Relaxed structures: IrCuAl4

In IrCuAl4, one Ir atom in 4 was replaced by Fe, Ag or Pt. All runs used one cell of 24 atoms, in which the atoms and the lattice relaxed.

Fe substituting for Ir in IrCuAl4 (R-3m), 1 in 4, relaxed in PBE:
{"group": "R-3m", "cell": {"a": 8.226, "c": 20.274}, "sites": [["Al", "6c", 0, 0, 0.1214], ["Al", "6c", 0, 0, 0.3746], ["Al", "18h", 0.0012, 0.5006, 0.8747], ["Al", "18h", 0.0095, 0.5048, 0.6267], ["Cu", "3b", 0, 0, 0.5], ["Cu", "9d", 0, 0.5, 0.5], ["Fe", "3a", 0, 0, 0], ["Ir", "9e", 0, 0.5, 0]]}

Fe substituting for Ir in IrCuAl4 (R-3m), 1 in 4, relaxed in r2SCAN:
{"group": "R-3m", "cell": {"a": 8.159, "c": 20.134}, "sites": [["Al", "6c", 0, 0, 0.1216], ["Al", "6c", 0, 0, 0.375], ["Al", "18h", 0.0012, 0.5006, 0.8746], ["Al", "18h", 0.0096, 0.5048, 0.6264], ["Cu", "3b", 0, 0, 0.5], ["Cu", "9d", 0, 0.5, 0.5], ["Fe", "3a", 0, 0, 0], ["Ir", "9e", 0, 0.5, 0]]}

Ag substituting for Ir in IrCuAl4 (R-3m), 1 in 4, relaxed in PBE:
{"group": "R-3m", "cell": {"a": 8.304, "c": 20.419}, "sites": [["Ag", "3a", 0, 0, 0], ["Al", "6c", 0, 0, 0.13], ["Al", "6c", 0, 0, 0.3756], ["Al", "18h", 0.0028, 0.5014, 0.1253], ["Al", "18h", 0.0155, 0.5077, 0.3775], ["Cu", "3b", 0, 0, 0.5], ["Cu", "9d", 0, 0.5, 0.5], ["Ir", "9e", 0, 0.5, 0]]}

Ag substituting for Ir in IrCuAl4 (R-3m), 1 in 4, relaxed in r2SCAN:
{"group": "R-3m", "cell": {"a": 8.234, "c": 20.291}, "sites": [["Ag", "3a", 0, 0, 0], ["Al", "6c", 0, 0, 0.1301], ["Al", "6c", 0, 0, 0.3758], ["Al", "18h", 0.0027, 0.5014, 0.1254], ["Al", "18h", 0.0154, 0.5077, 0.3778], ["Cu", "3b", 0, 0, 0.5], ["Cu", "9d", 0, 0.5, 0.5], ["Ir", "9e", 0, 0.5, 0]]}

Pt substituting for Ir in IrCuAl4 (R-3m), 1 in 4, relaxed in PBE:
{"group": "R-3m", "cell": {"a": 8.282, "c": 20.323}, "sites": [["Al", "6c", 0, 0, 0.1267], ["Al", "6c", 0, 0, 0.3748], ["Al", "18h", 0.001, 0.5005, 0.1252], ["Al", "18h", 0.0044, 0.5022, 0.3753], ["Cu", "3b", 0, 0, 0.5], ["Cu", "9d", 0, 0.5, 0.5], ["Ir", "9e", 0, 0.5, 0], ["Pt", "3a", 0, 0, 0]]}

Pt substituting for Ir in IrCuAl4 (R-3m), 1 in 4, relaxed in r2SCAN:
{"group": "R-3m", "cell": {"a": 8.211, "c": 20.2}, "sites": [["Al", "6c", 0, 0, 0.1267], ["Al", "6c", 0, 0, 0.3751], ["Al", "18h", 0.0009, 0.5004, 0.1253], ["Al", "18h", 0.0043, 0.5022, 0.3757], ["Cu", "3b", 0, 0, 0.5], ["Cu", "9d", 0, 0.5, 0.5], ["Ir", "9e", 0, 0.5, 0], ["Pt", "3a", 0, 0, 0]]}
